Triclinic In2LuAlSe4S2 from first principles

In2LuAlSe4S2 was built from Y2ScAlS6 (R3) by replacing Sc by Lu, then replacing Y by In, then replacing 66.7% of the S by Se in an ordered pattern.

The geometry is from r2SCAN (our DFT code, 500 eV cutoff). Single-point runs followed with the hybrid HSE06 (our DFT code). Values from PBEsol (our DFT code) follow a separate relaxation.

Computing times, on virtual CPUs of a shared AMD EPYC server
Method | k-points | One run
r2SCAN (our DFT code) | 5×5×5 | 3.3 min on 1 CPU
PBEsol (our DFT code) | 5×5×5 | 2.1 min on 1 CPU
r2SCAN+SOC (our DFT code) | 5×5×5 | 2.9 min on 4 CPUs
HSE06 (our DFT code) | 3×3×3 | 74 s on 2 CPUs
DD-PBE0 (VASP) | 3×3×3 | not given
One run is the wall time to compute the 10-atom cell from scratch, at fixed geometry with those k-points, plus any analysis of its bands, orbitals and charges, which differs between methods. One run of DD-PBE0 (VASP) leaves out the run for its permittivity.

The formation energy's elemental references include the S8 molecule.

{"space_group": "P1 (No. 1)", "abc_angstrom": [6.669, 6.685, 7.101], "angles": [92.3, 115.88, 119.13], "sites": [["Al", "1a", 0.3952, 0.6936, 0.1044], ["Se", "1a", 0.8896, 0.0806, 0.3346], ["S", "1a", 0.2464, 0.8093, 0.3224], ["Se", "1a", 0.5254, 0.4405, 0.3218], ["Se", "1a", 0.2388, 0.912, 0.846], ["Se", "1a", 0.9293, 0.3157, 0.8426], ["S", "1a", 0.512, 0.6063, 0.8413], ["Lu", "1a", 0.4217, 0.2153, 0.6187], ["In", "1a", 0.9881, 0.9873, 0.0161], ["In", "1a", 0.0163, 0.5209, 0.4964]]}

Band gap (eV): r2SCAN gives 1.35, HSE06 gives 1.66, PBEsol gives 0.93
Formation energy (eV/atom): r2SCAN gives −1.102, PBEsol gives −0.912
Volume per atom (Å³): r2SCAN gives 23.56, PBEsol gives 23.12
Mean static permittivity: r2SCAN gives 20.3

In r2SCAN the gap is indirect; the valence edge is mainly Se p.

At 0 K, r2SCAN finds no imaginary vibration at the zone centre. Its r2SCAN energy of mixing from In2LuAlS6 and In2LuAlSe6 in the R3 structure is +9 meV/atom.